Crystal record: Ti4GeSe10 (P-3m1)

Ti4GeSe10 was built from Ti4SnSe10 (P-3m1; itself made from HfTi4Se10 by substitution) by replacing Sn by Ge.

Method
VASP relaxed the cell in r2SCAN+D3(BJ), with PBE PAW potentials (Ti_sv, Ge_d, Se), a 500 eV cutoff, Gaussian smearing of 0.1 eV. That geometry also served for the hybrid HSE06+D3(BJ) (VASP). A copy was also relaxed with rev-vdW-DF2 (VASP).

Computing times, on virtual CPUs of a shared Intel Xeon server
Method | k-points | One run
r2SCAN+D3(BJ) (VASP) | 10×10×1 | not given
r2SCAN+D3(BJ) (GPAW) | 10×10×1 | 4 min on 8 CPUs
rev-vdW-DF2 (VASP) | 10×10×1 | not given
MGGAC (VASP) | 10×10×1 | not given
HSE06+D3(BJ) (VASP) | 10×10×1 | not given
One run is the wall time to compute the 15-atom cell from scratch, at fixed geometry with those k-points, plus any analysis of its bands, orbitals and charges, which differs between methods. HSE06+D3(BJ) (VASP) takes its exact exchange from every second k-point along each axis.

HSE06+D3(BJ) tends to make a metal's bands too wide and its moments too large, so a GGA is often nearer to measurement. The density of states is a broadened average over interpolated bands, and can be 20% or more from the value at the Fermi level itself.

Structure
The crystal is trigonal (P-3m1). Its primitive cell in extended XYZ format, in Å:
15
Lattice="3.5494 0 0 -1.7747 3.0739 0 0 0 30.3054" pbc="T T T"
Ti 0 0 9.061
Ti 0 0 3.018
Ti 0 0 27.287
Ti 0 0 21.244
Se 1.775 1.025 7.542
Se 1.775 1.025 1.5
Se 1.775 1.025 25.77
Se 1.775 1.025 19.727
Se 1.775 1.025 13.655
Se 0 2.049 4.535
Se 0 2.049 28.805
Se 0 2.049 22.764
Se 0 2.049 16.651
Se 0 2.049 10.578
Ge 0 0 15.153

Properties
Property | r2SCAN+D3(BJ) | HSE06+D3(BJ) | rev-vdW-DF2
Formation energy (eV/atom) | −1.080 | n/a | −0.947
Volume per atom (Å³) | 22.04 | n/a | 21.73
Density of states within 0.4 eV of E_F (states/eV per atom) | 0.27 | 0.12 | 0.37

It has no band gap in r2SCAN+D3(BJ), and the states at the Fermi level are mainly Ti d and Se p. It has none in HSE06+D3(BJ) either. The tight-binding model GFN1-xTB disagrees on the density of states within 0.4 eV of E_F, giving 1.51 states/eV per atom.